Relaxed structures: Nb2CSi

Hydrostatic pressure was applied to Nb2CSi. The atoms and the lattice relaxed at each pressure.

Nb2CSi (Pmmn), unstable to distortion according to a learned potential, relaxed in r2SCAN (VASP):
{"group": "Pmmn", "origin": 2, "cell": {"a": 3.129, "b": 4.806, "c": 7.574}, "sites": [["C", "2b", 0.25, 0.75, 0.0963], ["Nb", "2a", 0.25, 0.25, 0.102], ["Nb", "2a", 0.25, 0.25, 0.7144], ["Si", "2b", 0.25, 0.75, 0.5917]]}

Nb2CSi (Pmmn), at 4 GPa, relaxed in r2SCAN (VASP):
{"group": "Pmmn", "origin": 2, "cell": {"a": 3.105, "b": 4.774, "c": 7.528}, "sites": [["C", "2b", 0.25, 0.75, 0.0958], ["Nb", "2a", 0.25, 0.25, 0.1035], ["Nb", "2a", 0.25, 0.25, 0.714], ["Si", "2b", 0.25, 0.75, 0.5897]]}

Nb2CSi (Pmmn), at 4 GPa, relaxed in PBE (VASP):
{"group": "Pmmn", "origin": 2, "cell": {"a": 3.101, "b": 4.752, "c": 7.588}, "sites": [["C", "2b", 0.25, 0.75, 0.0942], ["Nb", "2a", 0.25, 0.25, 0.1036], ["Nb", "2a", 0.25, 0.25, 0.7162], ["Si", "2b", 0.25, 0.75, 0.5856]]}

Nb2CSi (Pmmn), at 8 GPa, relaxed in r2SCAN (VASP):
{"group": "Pmmn", "origin": 2, "cell": {"a": 3.084, "b": 4.742, "c": 7.488}, "sites": [["C", "2b", 0.25, 0.75, 0.0954], ["Nb", "2a", 0.25, 0.25, 0.1046], ["Nb", "2a", 0.25, 0.25, 0.7134], ["Si", "2b", 0.25, 0.75, 0.5884]]}

Nb2CSi (Pmmn), at 8 GPa, relaxed in PBE (VASP):
{"group": "Pmmn", "origin": 2, "cell": {"a": 3.081, "b": 4.721, "c": 7.544}, "sites": [["C", "2b", 0.25, 0.75, 0.0939], ["Nb", "2a", 0.25, 0.25, 0.1048], ["Nb", "2a", 0.25, 0.25, 0.7156], ["Si", "2b", 0.25, 0.75, 0.5845]]}

Nb2CSi (Pmmn), at 12 GPa, relaxed in r2SCAN (VASP):
{"group": "Pmmn", "origin": 2, "cell": {"a": 3.072, "b": 4.71, "c": 7.439}, "sites": [["C", "2b", 0.25, 0.75, 0.0957], ["Nb", "2a", 0.25, 0.25, 0.1053], ["Nb", "2a", 0.25, 0.25, 0.7122], ["Si", "2b", 0.25, 0.75, 0.5881]]}

Nb2CSi (Pmmn), at 16 GPa, relaxed in r2SCAN (VASP):
{"group": "Pmmn", "origin": 2, "cell": {"a": 3.055, "b": 4.683, "c": 7.401}, "sites": [["C", "2b", 0.25, 0.75, 0.0955], ["Nb", "2a", 0.25, 0.25, 0.1062], ["Nb", "2a", 0.25, 0.25, 0.7115], ["Si", "2b", 0.25, 0.75, 0.5874]]}

Nb2CSi (Pmmn), at 16 GPa, relaxed in PBE (VASP):
{"group": "Pmmn", "origin": 2, "cell": {"a": 3.043, "b": 4.664, "c": 7.471}, "sites": [["C", "2b", 0.25, 0.75, 0.0933], ["Nb", "2a", 0.25, 0.25, 0.1068], ["Nb", "2a", 0.25, 0.25, 0.7146], ["Si", "2b", 0.25, 0.75, 0.5828]]}
